Relaxed structures: In3GaP3As

In In3GaP3As, a fraction x of the In atoms was replaced by Al. Every composition used one cell of 16 atoms with 6 of these sites, and the atoms and the lattice relaxed.

In3GaP3As (P1), relaxed in r2SCAN:
16
Lattice="7.6454 2.0608 0.0142 4.3263 -2.0608 6.3434 3.3206 -4.127 -6.3319" pbc="T T T"
In 9.894 -2.065 -4.181
Ga 5.748 -2.065 -3.761
As 5.914 -4.127 -2.373
P 9.503 -2.063 -1.681
In 8.19 -4.125 -1.048
In 8.189 -0.001 -1.047
In 11.722 -2.065 -0.459
In 4.076 -0.002 -0.472
P 11.898 -4.128 1.039
P 4.252 -2.064 1.026
P 7.935 -4.124 1.493
P 7.934 0 1.494
In 6.574 -2.062 2.15
Ga 10.073 -0.001 2.584
As 10.239 -2.064 3.972
P 6.183 -2.06 4.649

In3GaP3As (P1), relaxed in PBEsol:
16
Lattice="7.6106 2.0519 0.0132 4.3058 -2.052 6.3156 3.3069 -4.1116 -6.3063" pbc="T T T"
In 9.85 -2.057 -4.165
Ga 5.722 -2.058 -3.747
As 5.886 -4.112 -2.364
P 9.461 -2.055 -1.675
In 8.154 -4.109 -1.046
In 8.153 -0.001 -1.044
In 11.671 -2.059 -0.457
In 4.059 -0.003 -0.468
P 11.846 -4.113 1.032
P 4.235 -2.057 1.021
P 7.896 -4.107 1.482
P 7.895 0.001 1.484
In 6.545 -2.054 2.139
Ga 10.026 -0.002 2.57
As 10.191 -2.056 3.953
P 6.155 -2.051 4.629

AlIn2GaP3As (P1), relaxed in r2SCAN:
16
Lattice="7.5117 2.0187 0.0134 4.2509 -2.0217 6.2164 3.2643 -4.0475 -6.2059" pbc="T T T"
Al 9.694 -2.036 -4.121
Ga 5.649 -2.047 -3.68
As 5.85 -4.06 -2.307
P 9.349 -2.017 -1.777
In 8.101 -4.065 -1.011
In 8.048 0.019 -1.039
In 11.516 -2.037 -0.465
Al 4.035 0.006 -0.434
P 4.147 -1.945 0.949
P 11.768 -4.13 1.001
P 7.728 -4.14 1.499
P 7.711 0.092 1.48
In 6.441 -2.019 2.115
Ga 9.851 0.016 2.522
As 9.982 -2.017 3.948
P 6.227 -2.026 4.629

AlIn2GaP3As (P1), relaxed in PBEsol:
16
Lattice="7.4851 2.0124 0.011 4.2333 -2.0129 6.1945 3.2546 -4.0346 -6.188" pbc="T T T"
Al 9.66 -2.026 -4.112
Ga 5.629 -2.039 -3.673
As 5.829 -4.047 -2.303
P 9.316 -2.009 -1.771
In 8.074 -4.051 -1.012
In 8.018 0.02 -1.041
In 11.477 -2.029 -0.467
Al 4.026 0.007 -0.429
P 4.135 -1.942 0.947
P 11.723 -4.111 0.996
P 7.7 -4.12 1.488
P 7.68 0.09 1.467
In 6.418 -2.011 2.106
Ga 9.813 0.015 2.507
As 9.943 -2.008 3.928
P 6.203 -2.019 4.611

Al3In3Ga2P6As2 (P1), relaxed in PBEsol:
16
Lattice="7.4205 1.9938 0.0103 4.1962 -1.9939 6.1314 3.2277 -3.9999 -6.1272" pbc="T T T"
Al 9.576 -2.012 -4.074
Ga 5.583 -2.04 -3.645
As 5.891 -4.001 -2.218
P 9.182 -2.08 -1.728
Al 8.018 -4.006 -0.99
In 7.948 0.012 -1.021
In 11.379 -2.027 -0.486
Al 3.949 0.017 -0.443
P 4.091 -1.926 0.914
P 11.626 -4.08 0.981
P 7.649 -4.087 1.373
P 7.641 0.099 1.475
In 6.365 -1.989 2.073
Ga 9.764 0.03 2.513
As 9.843 -2.004 3.887
P 6.059 -1.905 4.577

Al5InGa2P6As2 (P1), relaxed in PBEsol:
16
Lattice="7.2908 1.9577 0.0051 4.1197 -1.9617 6.0207 3.1753 -3.9271 -6.0183" pbc="T T T"
Al 9.407 -1.961 -4
Ga 5.471 -1.946 -3.558
As 5.575 -3.941 -2.195
P 9.134 -1.878 -1.643
In 7.858 -3.939 -1.006
Al 7.876 0.002 -0.988
Al 11.173 -1.958 -0.441
Al 3.922 -0.012 -0.446
P 11.386 -3.928 0.899
P 4.101 -1.965 0.909
P 7.434 -0.008 1.355
P 7.446 -3.917 1.464
Al 6.23 -1.968 2.021
Ga 9.559 -0.026 2.428
As 9.823 -1.954 3.895
P 5.996 -2.052 4.38

Al3GaP3As (P1), relaxed in r2SCAN:
16
Lattice="7.2434 1.9466 0.0066 4.0931 -1.9465 5.9752 3.1515 -3.8976 -5.971" pbc="T T T"
Al 9.342 -1.95 -3.972
Ga 5.436 -1.95 -3.535
As 5.65 -3.898 -2.109
P 9.02 -1.949 -1.607
Al 7.817 -3.896 -0.975
Al 7.817 -0.001 -0.974
Al 11.1 -1.95 -0.455
Al 3.856 -0.001 -0.461
P 11.313 -3.897 0.886
P 4.069 -1.949 0.881
P 7.411 -3.895 1.363
P 7.41 0 1.364
Al 6.191 -1.948 1.998
Ga 9.528 -0.001 2.442
As 9.743 -1.949 3.868
P 5.869 -1.946 4.363

Al3GaP3As (P1), relaxed in PBEsol:
16
Lattice="7.2282 1.9433 0.0038 4.0822 -1.9432 5.9649 3.1477 -3.8929 -5.9644" pbc="T T T"
Al 9.324 -1.948 -3.971
Ga 5.423 -1.949 -3.534
As 5.64 -3.894 -2.111
P 9.004 -1.946 -1.61
Al 7.805 -3.891 -0.977
Al 7.805 -0.001 -0.975
Al 11.079 -1.948 -0.457
Al 3.849 -0.001 -0.459
P 11.286 -3.893 0.883
P 4.057 -1.946 0.881
P 7.394 -3.889 1.356
P 7.393 0 1.357
Al 6.178 -1.945 1.992
Ga 9.505 -0.002 2.433
As 9.721 -1.947 3.856
P 5.857 -1.943 4.353
